Tetragonal Zn2Sn2Se3Te from first principles

This crystal was derived from Pb2Sn2Se3Te (P4mm; itself made from Pb4SSe3 by substitution) by replacing Pb by Zn.

r2SCAN: meta-GGA DFT (VASP), gave the structure
PBEsol: plane-wave DFT (VASP), relaxed for itself
PET-OMAD-S: machine-learned potential, relaxed for itself
TASK: meta-GGA DFT (VASP), at the r2SCAN geometry

Computing times, on virtual CPUs of a shared Intel Xeon server
Method | k-points | One run
r2SCAN (VASP) | 9×9×3 | not given
r2SCAN (GPAW) | 9×9×3 | 3.5 min on 4 CPUs
PBEsol (VASP) | 9×9×3 | not given
TASK (VASP) | 9×9×3 | not given
HSE06 (VASP) | 10×10×4 | not given
PET-OMAD-S | n/a | under 1 s on 1 CPU
One run is the wall time to compute the 8-atom cell from scratch, at fixed geometry with those k-points, plus any analysis of its bands, orbitals and charges, which differs between methods. HSE06 (VASP) takes its exact exchange from every second k-point along each axis.

A machine-learned potential finds that this structure, once disturbed, distorts and gains at least 123 meV per atom. TASK is a meta-GGA for band gaps, whose exchange depends strongly on the kinetic energy density, with LDA correlation. The density of states is a broadened average over interpolated bands, and can be 20% or more from the value at the Fermi level itself.

The crystal is tetragonal, P4mm (No. 99), with a = 4.154 Å, c = 11.480 Å. Its sites are Se 1b (1/2, 1/2, 0.2804), 1a (0, 0, 0.9689), 1b (1/2, 1/2, 0.7402); Sn 1a (0, 0, 0.2565), 1b (1/2, 1/2, 0.9778); Te 1a (0, 0, 0.5184); Zn 1a (0, 0, 0.7522), 1b (1/2, 1/2, 0.5057).

Formation energy (eV/atom): r2SCAN gives −0.359, PBEsol gives −0.325, PET-OMAD-S gives −0.336
Volume per atom (Å³): r2SCAN gives 24.76, PBEsol gives 23.57, PET-OMAD-S gives 23.47
Density of states at E_F (states/eV per atom): r2SCAN gives 0.14, PBEsol gives 0.19, TASK gives 0.08

It has no band gap in r2SCAN. It has none in HSE06 either.

At 0 K, PET-OMAD-S finds it unstable, with imaginary vibration at the zone centre (down to 95i cm⁻¹).